Relaxed structures: KH2N

In KH2N, every K atom was replaced by Na or Cs. Each began in the structure of KH2N, and the atoms and the lattice relaxed within its symmetry.

KH2N (P21/m), relaxed in PBEsol (Quantum ESPRESSO):
{"group": "P2_1/m", "cell": {"a": 4.526, "b": 3.699, "c": 6.121, "beta": 97.46}, "sites": [["H", "4f", 0.3195, 0.5342, 0.8744], ["K", "2e", 0.2144, 0.75, 0.3103], ["N", "2e", 0.2865, 0.75, 0.7649]]}

KH2N (P21/m), relaxed in SG4 (VASP):
{"group": "P2_1/m", "cell": {"a": 4.573, "b": 3.746, "c": 6.186, "beta": 97.3}, "sites": [["H", "4f", 0.3172, 0.5384, 0.8702], ["K", "2e", 0.2151, 0.75, 0.3109], ["N", "2e", 0.2852, 0.75, 0.7632]]}

KH2N (P21/m), relaxed in WC (SIESTA):
{"group": "P2_1/m", "cell": {"a": 4.571, "b": 3.69, "c": 6.064, "beta": 98.56}, "sites": [["H", "4f", 0.3283, 0.5321, 0.8766], ["K", "2e", 0.2098, 0.75, 0.3061], ["N", "2e", 0.2887, 0.75, 0.7639]]}

NaH2N (P21/m), unstable to distortion according to a learned potential, relaxed in PBEsol (Quantum ESPRESSO):
{"group": "P2_1/m", "cell": {"a": 3.954, "b": 3.326, "c": 5.72, "beta": 90.23}, "sites": [["H", "4f", 0.2521, 0.5134, 0.873], ["N", "2e", 0.2514, 0.75, 0.7543], ["Na", "2e", 0.249, 0.75, 0.3333]]}

NaH2N (P21/m), unstable to distortion according to a learned potential, relaxed in SG4 (VASP):
{"group": "P2_1/m", "cell": {"a": 3.964, "b": 3.335, "c": 5.721, "beta": 90.23}, "sites": [["H", "4f", 0.2519, 0.5158, 0.8711], ["N", "2e", 0.2514, 0.75, 0.754], ["Na", "2e", 0.2489, 0.75, 0.3333]]}

NaH2N (P21/m), unstable to distortion according to a learned potential, relaxed in r2SCAN (GPAW):
{"group": "P2_1/m", "cell": {"a": 3.934, "b": 3.34, "c": 5.725, "beta": 90.5}, "sites": [["H", "4f", 0.2556, 0.5179, 0.869], ["N", "2e", 0.2553, 0.75, 0.7525], ["Na", "2e", 0.2472, 0.75, 0.3312]]}

NaH2N (P21/m), unstable to distortion according to a learned potential, relaxed in WC (SIESTA):
{"group": "P2_1/m", "cell": {"a": 3.953, "b": 3.315, "c": 5.678, "beta": 90.11}, "sites": [["H", "4f", 0.251, 0.5114, 0.8768], ["N", "2e", 0.2505, 0.75, 0.7551], ["Na", "2e", 0.2496, 0.75, 0.3297]]}

CsH2N (P21/m), relaxed in PBEsol (Quantum ESPRESSO):
{"group": "P2_1/m", "cell": {"a": 5.098, "b": 4.178, "c": 6.602, "beta": 102.31}, "sites": [["Cs", "2e", 0.1817, 0.75, 0.2943], ["H", "4f", 0.3615, 0.5577, 0.8673], ["N", "2e", 0.2734, 0.75, 0.7772]]}

CsH2N (P21/m), relaxed in SG4 (VASP):
{"group": "P2_1/m", "cell": {"a": 5.136, "b": 4.218, "c": 6.657, "beta": 101.79}, "sites": [["Cs", "2e", 0.1871, 0.75, 0.2963], ["H", "4f", 0.3529, 0.5611, 0.8648], ["N", "2e", 0.2782, 0.75, 0.7725]]}

CsH2N (P21/m), relaxed in WC (SIESTA):
{"group": "P2_1/m", "cell": {"a": 5.049, "b": 4.219, "c": 6.55, "beta": 103.45}, "sites": [["Cs", "2e", 0.1765, 0.75, 0.2887], ["H", "4f", 0.3764, 0.5586, 0.8666], ["N", "2e", 0.2786, 0.75, 0.7758]]}
